Orthorhombic Hf4NbCrN6 from first principles

This crystal was modelled from Hf4NbMoN6 (Amm2; itself made from HfN by substitution) by replacing Mo by Cr. Relaxed with PBEsol (VASP) in place of PBEsol (our DFT code), this cell has proportions that differ by 3%, so its geometry is uncertain.

r2SCAN: meta-GGA DFT (our DFT code), gave the structure
HSE06: hybrid DFT (our DFT code), relaxed for itself
PBEsol: plane-wave DFT (our DFT code), relaxed for itself

Computing times, on virtual CPUs of a shared AMD EPYC server
Method | k-points | One run
r2SCAN (our DFT code) | 6×7×7 | 2.4 min on 2 CPUs
PBEsol (our DFT code) | 6×7×7 | 2.9 min on 1 CPU
rMS-RPBEl (VASP) | 6×7×7 | not given
HSE06 (our DFT code) | 6×7×7 | 1.9 min on 16 CPUs
One run is the wall time to compute the 12-atom cell from scratch, at fixed geometry with those k-points, plus any analysis of its bands, orbitals and charges, which differs between methods.

r2SCAN tends to overstate a metal's moments. HSE06 tends to make a metal's bands too wide and its moments too large, so a GGA is often nearer to measurement. Bulk Hf4NbCrN6 was computed with parallel spins. At its relaxed geometry under PBEsol, the lower of two antiparallel starts ends within 15 meV per magnetic atom, so the true order is left open. That test may not hold for r2SCAN, which finds much larger moments. A review of the runs doubts the spin moment per atom and formation energy from PBEsol+SOC (VASP) and LDA (VASP), as the run may have ended in a false, metastable or unconverged electronic or spin state.

The crystal is orthorhombic (Amm2). Its primitive cell in POSCAR format:
Hf4NbCrN6
1.0
5.4208 0 0
0 4.6034 2.7079
0 -4.6034 2.7079
N Nb Cr Hf
6 1 1 4
Direct
0.7476 0.9831 0.9831
0.2524 0.9831 0.9831
0.7519 0.3305 0.6663
0.2481 0.3305 0.6663
0.7519 0.6663 0.3305
0.2481 0.6663 0.3305
0.5 0.6501 0.6501
0 0.3859 0.3859
0.5 0.3265 0.0037
0 0.6719 0.0021
0 0.0021 0.6719
0.5 0.0037 0.3265

Method | Formation energy (eV/atom) | Spin moment per atom (μB) | Volume per atom (Å³) | Bulk modulus (GPa)
r2SCAN | −1.531 | 0.29 | 11.26 | 255
HSE06 | −1.439 | 0.33 | 11.24 | n/a
PBEsol | −1.478 | 0.22 | 10.98 | 251

It has no band gap in r2SCAN. It has none in HSE06 either. In VASP, PBEsol converged to another spin state. LDA in the program VASP disagrees on the spin moment per atom, giving 0.00 μB. PBEsol+SOC in the program VASP disagrees on the spin moment per atom, giving 0.00 μB.

At 0 K, PBEsol finds no imaginary vibration at the zone centre.